Computed properties of CsMnFeO6 (P-31m)

CsMnFeO6 was modelled from CsMnOsO6 (P312) by rearranging the Mn and Os atoms into a pattern of space group P-31m, then replacing Os by Fe.

The geometry is from r2SCAN (VASP, 520 eV cutoff) under symmetry constraints. Values from PBEsol (Quantum ESPRESSO) and the machine-learned potential PET-OMat-S follow a separate relaxation.

Computing times, on virtual CPUs of a shared Intel Xeon server
Method | k-points | One run
r2SCAN (VASP) | 7×7×3 | not given
PBEsol (Quantum ESPRESSO) | 7×7×3 | 4.5 min on 16 CPUs
HSE06 (VASP) | 4×4×2 | not given
PET-OMat-S | n/a | under 1 s on 1 CPU
PBEsol+DMFT (w2dynamics) | 8×8×2 | not given
One run is the wall time to compute the 18-atom cell from scratch, at fixed geometry with those k-points, plus any analysis of its bands, orbitals and charges, which differs between methods. DMFT's k-points and times are for primitive cells, which can have fewer atoms, and one run covers its bands and all the iterations of its loop.

In a related crystal, the spin moment per atom still moved on a denser k-mesh. r2SCAN tends to overstate a metal's moments. r2SCAN often misses the gap of magnetic compounds like this one. The formation energy's elemental references include antiferromagnetic fcc Mn. Bulk CsMnFeO6 was computed with parallel spins. At its relaxed geometry under PBEsol, one antiparallel start ends about 45 meV per magnetic atom lower, so the moment, gap and stability given are not the ground state's. That test may not hold for r2SCAN, which finds much larger moments.

data_CsMnFeO6
_symmetry_space_group_name_H-M 'P-31m'
_symmetry_Int_Tables_number 162
_cell_length_a 4.89
_cell_length_b 4.89
_cell_length_c 13.363
_cell_angle_alpha 90
_cell_angle_beta 90
_cell_angle_gamma 120
loop_
_atom_site_label
_atom_site_fract_x
_atom_site_fract_y
_atom_site_fract_z
O1 0 0.4203 0.0811
O2 0 0.3899 0.5779
Mn1 0.3333 0.6667 0
Fe1 0.3333 0.6667 0.5
Cs1 0 0 0.2494

Formation energy (eV/atom): r2SCAN gives −1.333
Spin moment per atom (μB): r2SCAN gives 0.44, PBEsol gives 0.33
Volume per atom (Å³): r2SCAN gives 15.38, PET-OMat-S gives 16.33
Bulk modulus (GPa): PET-OMat-S gives 41

It has no band gap in r2SCAN. Dynamical mean-field theory (PBEsol+DMFT in w2dynamics; U = 7.2 eV and J = 0.82 eV on Fe d; U = 6.8 eV and J = 0.76 eV on Mn d; a static U of 8 eV on O p) describes the paramagnet at 600 K. Such results depend on U and J, and some true Mott insulators stay metals. The paramagnet is a bad metal, in which d electrons of Mn and Fe scatter too strongly to form quasiparticles, so it has no mass enhancement. It has unscreened d moments of up to 2.1 μB.

At 0 K, PET-OMat-S finds a vibration that is very soft or unstable.